Relaxed structures: SrCaZn2Si2

One point defect at a time was put into SrCaZn2Si2: Zn-on-Si antisite; Ca-on-Zn antisite; Si interstitial. The perfect cell has 24 atoms. Its lattice was held, and the atoms relaxed.

A neutral Zn-on-Si antisite in SrCaZn2Si2 (P-3m1), 24-atom cell, relaxed in r2SCAN:
{"group": "P3m1", "cell": {"a": 8.474, "c": 8.642}, "sites": [["Ca", "1a", 0, 0, 0.4989], ["Ca", "3d", 0.5019, 0.0037, 0.499], ["Si", "1c", "2/3", "1/3", 0.2594], ["Si", "3d", 0.1667, 0.3334, 0.2615], ["Si", "3d", 0.3341, 0.167, 0.7376], ["Sr", "1a", 0, 0, 0.9996], ["Sr", "3d", 0.5001, 0.0003, 0.0013], ["Zn", "1b", "1/3", "2/3", 0.2736], ["Zn", "1b", "1/3", "2/3", 0.732], ["Zn", "1c", "2/3", "1/3", 0.736], ["Zn", "3d", 0.1651, 0.3301, 0.7343], ["Zn", "3d", 0.3325, 0.1663, 0.2665]]}

A neutral Zn-on-Si antisite in SrCaZn2Si2 (P-3m1), 24-atom cell, relaxed in PBEsol:
{"group": "P3m1", "cell": {"a": 8.424, "c": 8.471}, "sites": [["Ca", "1a", 0, 0, 0.4984], ["Ca", "3d", 0.5025, 0.005, 0.4993], ["Si", "1c", "2/3", "1/3", 0.259], ["Si", "3d", 0.167, 0.3339, 0.2629], ["Si", "3d", 0.3342, 0.1671, 0.7371], ["Sr", "1a", 0, 0, 0], ["Sr", "3d", 0.5001, 0.0002, 0.0011], ["Zn", "1b", "1/3", "2/3", 0.2753], ["Zn", "1b", "1/3", "2/3", 0.7295], ["Zn", "1c", "2/3", "1/3", 0.736], ["Zn", "3d", 0.1649, 0.3297, 0.7328], ["Zn", "3d", 0.3326, 0.1663, 0.2673]]}

A neutral Zn-on-Si antisite in SrCaZn2Si2 (P-3m1), 24-atom cell, relaxed in r2SCAN+SOC:
{"group": "P3m1", "cell": {"a": 8.471, "c": 8.647}, "sites": [["Ca", "1c", "2/3", "1/3", 0.4989], ["Ca", "3d", 0.1685, 0.337, 0.499], ["Si", "1b", "1/3", "2/3", 0.2595], ["Si", "3d", 0.0008, 0.5004, 0.7376], ["Si", "3d", 0.3333, 0.1667, 0.2615], ["Sr", "1c", "2/3", "1/3", 0.9997], ["Sr", "3d", 0.1668, 0.3336, 0.0013], ["Zn", "1a", 0, 0, 0.2734], ["Zn", "1a", 0, 0, 0.7321], ["Zn", "1b", "1/3", "2/3", 0.736], ["Zn", "3d", 0.3366, 0.1683, 0.7344], ["Zn", "3d", 0.5004, 0.0008, 0.2665]]}

A neutral Ca-on-Zn antisite in SrCaZn2Si2 (P-3m1), 24-atom cell, relaxed in r2SCAN:
{"group": "P3m1", "cell": {"a": 8.474, "c": 8.642}, "sites": [["Ca", "1a", 0, 0, 0.3587], ["Ca", "1c", "2/3", "1/3", 0.4879], ["Ca", "3d", 0.1857, 0.3715, 0.5073], ["Si", "1a", 0, 0, 0.7139], ["Si", "1b", "1/3", "2/3", 0.2509], ["Si", "3d", 0.0003, 0.5002, 0.742], ["Si", "3d", 0.3473, 0.1736, 0.2507], ["Sr", "1c", "2/3", "1/3", 0.9906], ["Sr", "3d", 0.1622, 0.3243, 0.0045], ["Zn", "1b", "1/3", "2/3", 0.7531], ["Zn", "3d", 0.3325, 0.1663, 0.7227], ["Zn", "3d", 0.5011, 0.0023, 0.2543]]}

A neutral Ca-on-Zn antisite in SrCaZn2Si2 (P-3m1), 24-atom cell, relaxed in PBEsol:
{"group": "P3m1", "cell": {"a": 8.424, "c": 8.471}, "sites": [["Ca", "1a", 0, 0, 0.3607], ["Ca", "1c", "2/3", "1/3", 0.4902], ["Ca", "3d", 0.1861, 0.3722, 0.5075], ["Si", "1a", 0, 0, 0.7163], ["Si", "1b", "1/3", "2/3", 0.2479], ["Si", "3d", 0.0001, 0.5001, 0.7428], ["Si", "3d", 0.3476, 0.1738, 0.2516], ["Sr", "1c", "2/3", "1/3", 0.9893], ["Sr", "3d", 0.1617, 0.3233, 0.0033], ["Zn", "1b", "1/3", "2/3", 0.7559], ["Zn", "3d", 0.3322, 0.1661, 0.721], ["Zn", "3d", 0.5004, 0.0009, 0.2538]]}

A neutral Ca-on-Zn antisite in SrCaZn2Si2 (P-3m1), 24-atom cell, relaxed in r2SCAN+SOC:
{"group": "P3m1", "cell": {"a": 8.471, "c": 8.647}, "sites": [["Ca", "1a", 0, 0, 0.3584], ["Ca", "1c", "2/3", "1/3", 0.4883], ["Ca", "3d", 0.1857, 0.3715, 0.5076], ["Si", "1a", 0, 0, 0.7138], ["Si", "1b", "1/3", "2/3", 0.2512], ["Si", "3d", 0.0003, 0.5002, 0.742], ["Si", "3d", 0.3476, 0.1738, 0.2504], ["Sr", "1c", "2/3", "1/3", 0.9904], ["Sr", "3d", 0.1622, 0.3244, 0.0042], ["Zn", "1b", "1/3", "2/3", 0.7532], ["Zn", "3d", 0.3325, 0.1663, 0.7228], ["Zn", "3d", 0.501, 0.0021, 0.2546]]}

A neutral Si interstitial in SrCaZn2Si2 (P-3m1), 24-atom cell, relaxed in r2SCAN:
{"group": "P3m1", "cell": {"a": 8.474, "c": 8.642}, "sites": [["Ca", "1c", "2/3", "1/3", 0.5214], ["Ca", "3d", 0.1825, 0.365, 0.5032], ["Si", "1a", 0, 0, 0.5949], ["Si", "1a", 0, 0, 0.8573], ["Si", "1b", "1/3", "2/3", 0.2716], ["Si", "3d", 0.0035, 0.5017, 0.7485], ["Si", "3d", 0.3385, 0.1692, 0.2682], ["Sr", "1c", "2/3", "1/3", 0.9969], ["Sr", "3d", 0.174, 0.348, 0.0266], ["Zn", "1a", 0, 0, 0.295], ["Zn", "1b", "1/3", "2/3", 0.7534], ["Zn", "3d", 0.3207, 0.1604, 0.7466], ["Zn", "3d", 0.5042, 0.0085, 0.2775]]}

A neutral Si interstitial in SrCaZn2Si2 (P-3m1), 24-atom cell, relaxed in PBEsol:
{"group": "P3m1", "cell": {"a": 8.424, "c": 8.471}, "sites": [["Ca", "1c", "2/3", "1/3", 0.5217], ["Ca", "3d", 0.1821, 0.3642, 0.5039], ["Si", "1a", 0, 0, 0.5934], ["Si", "1a", 0, 0, 0.8647], ["Si", "1b", "1/3", "2/3", 0.2726], ["Si", "3d", 0.0025, 0.5012, 0.748], ["Si", "3d", 0.337, 0.1685, 0.2682], ["Sr", "1c", "2/3", "1/3", 0.997], ["Sr", "3d", 0.1754, 0.3508, 0.0261], ["Zn", "1a", 0, 0, 0.2872], ["Zn", "1b", "1/3", "2/3", 0.7521], ["Zn", "3d", 0.3191, 0.1595, 0.7463], ["Zn", "3d", 0.504, 0.008, 0.2787]]}

A neutral Si interstitial in SrCaZn2Si2 (P-3m1), 24-atom cell, relaxed in r2SCAN+SOC:
{"group": "P3m1", "cell": {"a": 8.471, "c": 8.647}, "sites": [["Ca", "1c", "2/3", "1/3", 0.5214], ["Ca", "3d", 0.1825, 0.3651, 0.5032], ["Si", "1a", 0, 0, 0.5948], ["Si", "1a", 0, 0, 0.8571], ["Si", "1b", "1/3", "2/3", 0.2714], ["Si", "3d", 0.0035, 0.5017, 0.7486], ["Si", "3d", 0.3384, 0.1692, 0.2682], ["Sr", "1c", "2/3", "1/3", 0.997], ["Sr", "3d", 0.174, 0.3479, 0.0267], ["Zn", "1a", 0, 0, 0.2952], ["Zn", "1b", "1/3", "2/3", 0.7536], ["Zn", "3d", 0.3208, 0.1604, 0.7466], ["Zn", "3d", 0.5042, 0.0085, 0.2774]]}
